Relaxed structures: TiAg

A uniaxial stress strained TiAg along [110]. Positive strain is tensile. The atoms and the rest of the lattice relaxed, so that the only stress is the imposed one.

TiAg (P4/nmm), relaxed in r2SCAN:
{"group": "P4/nmm", "origin": 2, "cell": {"a": 2.899, "c": 8.156}, "sites": [["Ag", "2c", 0.25, 0.25, 0.3728], ["Ti", "2c", 0.25, 0.25, 0.8841]]}

TiAg (P4/nmm), relaxed in HSE06:
{"group": "P4/nmm", "origin": 2, "cell": {"a": 2.906, "c": 8.179}, "sites": [["Ag", "2c", 0.25, 0.25, 0.3719], ["Ti", "2c", 0.25, 0.25, 0.8866]]}

TiAg (P4/nmm), -1.6% uniaxial strain along [110], relaxed in r2SCAN:
{"group": "Cmme", "cell": {"a": 4.033, "b": 4.133, "c": 8.194}, "sites": [["Ag", "4g", 0, 0.25, 0.3727], ["Ti", "4g", 0, 0.25, 0.8842]]}

TiAg (P4/nmm), -1.6% uniaxial strain along [110], relaxed in PBEsol:
{"group": "Cmme", "cell": {"a": 4.002, "b": 4.1, "c": 8.077}, "sites": [["Ag", "4g", 0, 0.25, 0.373], ["Ti", "4g", 0, 0.25, 0.8833]]}

TiAg (P4/nmm), -1.6% uniaxial strain along [110], relaxed in HSE06:
{"group": "Cmme", "cell": {"a": 4.044, "b": 4.144, "c": 8.216}, "sites": [["Ag", "4g", 0, 0.25, 0.3719], ["Ti", "4g", 0, 0.25, 0.8867]]}

TiAg (P4/nmm), -0.8% uniaxial strain along [110], relaxed in r2SCAN:
{"group": "Cmme", "cell": {"a": 4.066, "b": 4.116, "c": 8.175}, "sites": [["Ag", "4g", 0, 0.25, 0.3728], ["Ti", "4g", 0, 0.25, 0.8842]]}

TiAg (P4/nmm), -0.8% uniaxial strain along [110], relaxed in PBEsol:
{"group": "Cmme", "cell": {"a": 4.035, "b": 4.083, "c": 8.057}, "sites": [["Ag", "4g", 0, 0.25, 0.373], ["Ti", "4g", 0, 0.25, 0.8832]]}

TiAg (P4/nmm), -0.8% uniaxial strain along [110], relaxed in HSE06:
{"group": "Cmme", "cell": {"a": 4.077, "b": 4.127, "c": 8.196}, "sites": [["Ag", "4g", 0, 0.25, 0.3719], ["Ti", "4g", 0, 0.25, 0.8866]]}

TiAg (P4/nmm), +0.8% uniaxial strain along [110], relaxed in r2SCAN:
{"group": "Cmme", "cell": {"a": 4.083, "b": 4.132, "c": 8.137}, "sites": [["Ag", "4g", 0, 0.25, 0.6272], ["Ti", "4g", 0, 0.25, 0.116]]}

TiAg (P4/nmm), +0.8% uniaxial strain along [110], relaxed in PBEsol:
{"group": "Cmme", "cell": {"a": 4.052, "b": 4.1, "c": 8.016}, "sites": [["Ag", "4g", 0, 0.25, 0.627], ["Ti", "4g", 0, 0.25, 0.1169]]}

TiAg (P4/nmm), +0.8% uniaxial strain along [110], relaxed in HSE06:
{"group": "Cmme", "cell": {"a": 4.091, "b": 4.143, "c": 8.166}, "sites": [["Ag", "4g", 0, 0.25, 0.6281], ["Ti", "4g", 0, 0.25, 0.1134]]}

TiAg (P4/nmm), +1.6% uniaxial strain along [110], relaxed in r2SCAN:
{"group": "Cmme", "cell": {"a": 4.067, "b": 4.165, "c": 8.118}, "sites": [["Ag", "4g", 0, 0.25, 0.6272], ["Ti", "4g", 0, 0.25, 0.1161]]}

TiAg (P4/nmm), +1.6% uniaxial strain along [110], relaxed in PBEsol:
{"group": "Cmme", "cell": {"a": 4.036, "b": 4.133, "c": 7.996}, "sites": [["Ag", "4g", 0, 0.25, 0.627], ["Ti", "4g", 0, 0.25, 0.117]]}

TiAg (P4/nmm), +1.6% uniaxial strain along [110], relaxed in HSE06:
{"group": "Cmme", "cell": {"a": 4.073, "b": 4.176, "c": 8.152}, "sites": [["Ag", "4g", 0, 0.25, 0.6281], ["Ti", "4g", 0, 0.25, 0.1135]]}

TiAg (P4/nmm), +1.6% uniaxial strain along [110], other dimensions held, relaxed in r2SCAN:
{"group": "Cmme", "cell": {"a": 4.099, "b": 4.165, "c": 8.156}, "sites": [["Ag", "4g", 0, 0.25, 0.6274], ["Ti", "4g", 0, 0.25, 0.1158]]}

TiAg (P4/nmm), +1.6% uniaxial strain along [110], other dimensions held, relaxed in PBEsol:
{"group": "Cmme", "cell": {"a": 4.068, "b": 4.133, "c": 8.035}, "sites": [["Ag", "4g", 0, 0.25, 0.6271], ["Ti", "4g", 0, 0.25, 0.1168]]}

TiAg (P4/nmm), +1.6% uniaxial strain along [110], other dimensions held, relaxed in HSE06:
{"group": "Cmme", "cell": {"a": 4.11, "b": 4.176, "c": 8.179}, "sites": [["Ag", "4g", 0, 0.25, 0.6283], ["Ti", "4g", 0, 0.25, 0.1131]]}
